Relaxed structures: SiGe

One point defect at a time was put into SiGe: Si vacancy (site 1 of 3); Ge vacancy (site 2 of 3); Ge vacancy (site 3 of 3). The perfect cell has 30 atoms. Its lattice was held, and the atoms relaxed.

SiGe (C2), relaxed in r2SCAN (VASP):
{"group": "C2", "cell": {"a": 12.402, "b": 5.548, "c": 8.771, "beta": 134.98}, "sites": [["Ge", "2b", 0, 0.8904, 0.5], ["Ge", "4c", 0.0962, 0.1547, 0.3948], ["Ge", "4c", 0.1978, 0.8999, 0.2924], ["Si", "2a", 0, 0.6413, 0], ["Si", "4c", 0.1037, 0.4045, 0.9054], ["Si", "4c", 0.202, 0.6501, 0.8072]]}

SiGe (C2), relaxed in PBEsol (GPAW):
{"group": "C2", "cell": {"a": 12.42, "b": 5.557, "c": 8.784, "beta": 134.97}, "sites": [["Ge", "2b", 0, 0.8902, 0.5], ["Ge", "4c", 0.0962, 0.1549, 0.3947], ["Ge", "4c", 0.1977, 0.8999, 0.2923], ["Si", "2a", 0, 0.6405, 0], ["Si", "4c", 0.1039, 0.4048, 0.9057], ["Si", "4c", 0.2022, 0.6501, 0.8078]]}

A neutral Si vacancy (site 1 of 3) in SiGe (C2), 30-atom cell, relaxed in r2SCAN (VASP):
29
Lattice="-6.2007 0 6.2037 6.2013 0 6.2043 -6.201 8.3227 -0.0003" pbc="T T T"
Si -1.855 2.289 0.619
Si -3.707 3.628 1.221
Ge -5.567 7.783 1.82
Ge -1.263 0.871 2.496
Ge -3.1 5.049 3.102
Ge 1.17 3.508 3.843
Ge -4.972 6.545 3.867
Ge -6.808 4.966 4.334
Ge -0.742 1.978 4.655
Si -2.493 3.628 4.983
Si -8.69 6.353 4.973
Si 3.7 0.845 5.055
Si -4.346 2.289 5.585
Si 1.867 4.996 5.618
Si -4.376 7.95 5.819
Si -6.201 3.583 6.204
Si 0 6.329 6.204
Si -8.026 7.95 6.589
Si -1.866 4.996 6.79
Si -3.7 0.845 7.353
Si -3.711 6.353 7.434
Ge 0.742 1.978 7.753
Ge -5.594 4.966 8.073
Ge -7.43 6.545 8.541
Ge -1.17 3.508 8.565
Ge -3.1 2.153 9.306
Ge -3.1 7.686 9.306
Ge 1.264 0.871 9.912
Ge -6.835 7.783 10.587

A neutral Si vacancy (site 1 of 3) in SiGe (C2), 30-atom cell, relaxed in PBEsol (GPAW):
29
Lattice="-6.2091 0 6.2131 6.211 0 6.2149 -6.21 8.3355 -0.0009" pbc="T T T"
Si -1.855 2.29 0.64
Si -3.731 3.616 1.22
Ge -5.561 7.792 1.824
Ge -1.236 0.888 2.549
Ge -3.105 5.039 3.107
Ge 1.168 3.512 3.855
Ge -4.964 6.558 3.887
Ge -6.817 4.976 4.332
Ge -0.688 1.942 4.785
Si -2.478 3.616 4.993
Si -8.694 6.38 4.994
Si 3.683 0.834 5.085
Si -4.354 2.29 5.573
Si 1.883 5.009 5.631
Si -4.458 8.001 5.848
Si -6.209 3.589 6.213
Si 0.001 6.331 6.214
Si -7.96 8.001 6.578
Si -1.881 5.009 6.797
Si -3.681 0.834 7.343
Si -3.725 6.38 7.432
Ge 0.69 1.942 7.643
Ge -5.601 4.976 8.094
Ge -7.454 6.558 8.539
Ge -1.167 3.512 8.573
Ge -3.104 2.155 9.321
Ge -3.104 7.71 9.321
Ge 1.237 0.888 9.878
Ge -6.858 7.792 10.602

A neutral Ge vacancy (site 2 of 3) in SiGe (C2), 30-atom cell, relaxed in r2SCAN (VASP):
29
Lattice="-6.2007 0 6.2037 6.2013 0 6.2043 -6.201 8.3227 -0.0003" pbc="T T T"
Si -1.865 2.229 0.568
Si -3.637 3.653 1.218
Ge -5.56 7.765 1.785
Ge -1.254 0.854 2.458
Ge -2.777 5.052 3.046
Ge -4.816 6.389 3.706
Ge -0.644 2.212 4.418
Ge -6.778 4.988 4.368
Si 3.701 0.807 4.995
Si -2.501 3.618 4.995
Si -8.652 6.387 5.058
Si -4.333 2.241 5.612
Si 1.87 5.03 5.626
Si -4.324 7.782 5.624
Si 0.024 0.776 6.236
Si -6.203 3.56 6.219
Si -0.055 6.346 6.151
Si -1.929 5.012 6.817
Si -8.003 7.771 6.866
Si -3.66 0.806 7.403
Si -3.821 6.356 7.453
Ge 0.687 2.241 8.047
Ge -5.853 5.076 8.076
Ge -1.249 3.626 8.654
Ge -3.125 2.181 9.309
Ge -3.112 7.716 9.333
Ge -4.99 3.677 9.945
Ge 1.18 0.801 9.976
Ge -6.971 7.641 10.4

A neutral Ge vacancy (site 2 of 3) in SiGe (C2), 30-atom cell, relaxed in PBEsol (GPAW):
29
Lattice="-6.2091 0 6.2131 6.211 0 6.2149 -6.21 8.3355 -0.0009" pbc="T T T"
Si -1.862 2.237 0.555
Si -3.629 3.673 1.221
Ge -5.568 7.779 1.772
Ge -1.255 0.866 2.463
Ge -2.705 5.12 3.021
Ge -4.809 6.396 3.701
Ge -0.646 2.22 4.438
Ge -6.777 4.99 4.374
Si 3.718 0.797 4.993
Si -2.517 3.638 4.984
Si -8.65 6.403 5.09
Si -4.335 2.238 5.627
Si 1.872 5.043 5.634
Si -4.325 7.796 5.637
Si -0.072 6.359 6.14
Si 0.019 0.763 6.26
Si -6.198 3.577 6.251
Si -1.948 5.021 6.824
Si -7.968 7.706 6.972
Si -3.636 0.785 7.404
Si -3.843 6.363 7.477
Ge 0.704 2.244 8.066
Ge -5.955 5.159 8.11
Ge -1.251 3.624 8.665
Ge -3.143 2.182 9.318
Ge -3.114 7.73 9.361
Ge -5.009 3.704 9.943
Ge 1.16 0.786 10.005
Ge -7.019 7.584 10.325

A neutral Ge vacancy (site 3 of 3) in SiGe (C2), 30-atom cell, relaxed in r2SCAN (VASP):
29
Lattice="-6.2007 0 6.2037 6.2013 0 6.2043 -6.201 8.3227 -0.0003" pbc="T T T"
Si -1.923 2.258 0.582
Si -3.74 3.653 1.216
Ge -5.454 7.897 1.831
Ge -1.252 0.871 2.45
Ge -3.1 4.968 3.102
Ge -5.006 6.377 3.721
Ge -6.932 4.875 4.315
Ge -0.586 2.232 4.392
Si 3.507 0.995 4.943
Si -2.461 3.653 4.987
Si -8.707 6.362 5.009
Si -4.278 2.258 5.622
Si 1.845 5.036 5.606
Si -4.363 7.769 5.6
Si 0 0.758 6.204
Si -6.201 3.542 6.204
Si 0 6.428 6.204
Si -1.845 5.036 6.802
Si -8.039 7.769 6.807
Si -3.694 6.362 7.398
Si -3.506 0.995 7.465
Ge 0.586 2.232 8.016
Ge -5.469 4.875 8.092
Ge -1.539 3.39 8.573
Ge -7.395 6.377 8.687
Ge -3.1 7.709 9.306
Ge 1.253 0.871 9.958
Ge -4.661 3.39 10.039
Ge -6.947 7.897 10.576

A neutral Ge vacancy (site 3 of 3) in SiGe (C2), 30-atom cell, relaxed in PBEsol (GPAW):
29
Lattice="-6.2091 0 6.2131 6.211 0 6.2149 -6.21 8.3355 -0.0009" pbc="T T T"
Si -1.946 2.251 0.554
Si -3.767 3.654 1.217
Ge -5.448 7.912 1.82
Ge -1.254 0.871 2.437
Ge -3.105 4.98 3.107
Ge -5.025 6.39 3.726
Ge -6.948 4.879 4.321
Ge -0.536 2.248 4.37
Si 3.49 1.034 4.869
Si -2.442 3.654 4.996
Si -8.722 6.375 5.034
Si 1.847 5.03 5.598
Si -4.359 7.8 5.599
Si -4.263 2.251 5.659
Si 0.001 0.768 6.214
Si -6.209 3.54 6.213
Si 0.001 6.421 6.214
Si -1.845 5.03 6.83
Si -8.059 7.8 6.827
Si -3.697 6.375 7.392
Si -3.488 1.034 7.559
Ge 0.538 2.248 8.058
Ge -5.471 4.879 8.105
Ge -1.663 3.361 8.64
Ge -7.393 6.39 8.7
Ge -3.104 7.714 9.321
Ge 1.255 0.871 9.991
Ge -4.544 3.361 10.001
Ge -6.97 7.912 10.607
